Tetragonal BaGa2O4 from first principles

This crystal was built from BaAu2O4 (I41/a) by replacing Au by Ga.

r2SCAN: meta-GGA DFT, gave the structure
HSE06: hybrid DFT, relaxed for itself
PBEsol: plane-wave DFT, relaxed for itself

Computing times, on virtual CPUs of a shared AMD EPYC server
Method | k-points | One run
r2SCAN | 5×5×5 | 47 s on 1 CPU
PBEsol | 5×5×5 | 34 s on 1 CPU
r2SCAN+D3(BJ)-ATM | 5×5×5 | 20 s on 1 CPU
HSE06 | 3×3×3 | 51 s on 1 CPU
HISS+SOC | 3×3×3 | 1.9 min on 4 CPUs
One run is the wall time to compute the 14-atom cell from scratch, at fixed geometry with those k-points, plus any analysis of its bands, orbitals and charges, which differs between methods. Semilocal runs correct the energies, forces and stresses of HSE06 and HISS+SOC for a coarse k-mesh, and a single run's time leaves them out.

A machine-learned potential finds that this structure, once disturbed, distorts and gains at least 99 meV per atom. The HSE06 k-mesh is coarse, which can put its gap about 0.05 eV off.

The crystal is tetragonal (I41/a). Its primitive cell in POSCAR format:
BaGa2O4
1.0
4.8931 -3.1642 3.1642
4.8931 3.1642 -3.1642
-4.8931 3.1642 3.1642
O Ba Ga
8 2 4
Direct
0.6912 0.5658 0.3669
0.0588 0.6842 0.1331
0.3158 0.4489 0.3747
0.4342 0.8011 0.1253
0.1989 0.3242 0.6331
0.5511 0.9258 0.8669
0.0742 0.9412 0.6253
0.6758 0.3088 0.8747
0.75 0.25 0.5
0 0 0
0.875 0.625 0.25
0.375 0.625 0.25
0.375 0.625 0.75
0.375 0.125 0.75

Band gap (eV): r2SCAN gives 2.28, HSE06 gives 3.27, PBEsol gives 1.82
Formation energy (eV/atom): r2SCAN gives −2.122, HSE06 gives −1.968, PBEsol gives −1.995
Volume per atom (Å³): r2SCAN gives 14.00, HSE06 gives 14.01, PBEsol gives 13.83
Bulk modulus (GPa): HSE06 gives 108, PBEsol gives 107

In r2SCAN the gap is direct; the valence edge is mainly O p; the conduction edge is mainly Ba s, Ga s and O s. The hybrid HISS+SOC in a DFT program disagrees on the band gap, giving 4.12 eV.

At 0 K, r2SCAN finds it unstable, with imaginary vibration at the zone centre (down to 67i cm⁻¹).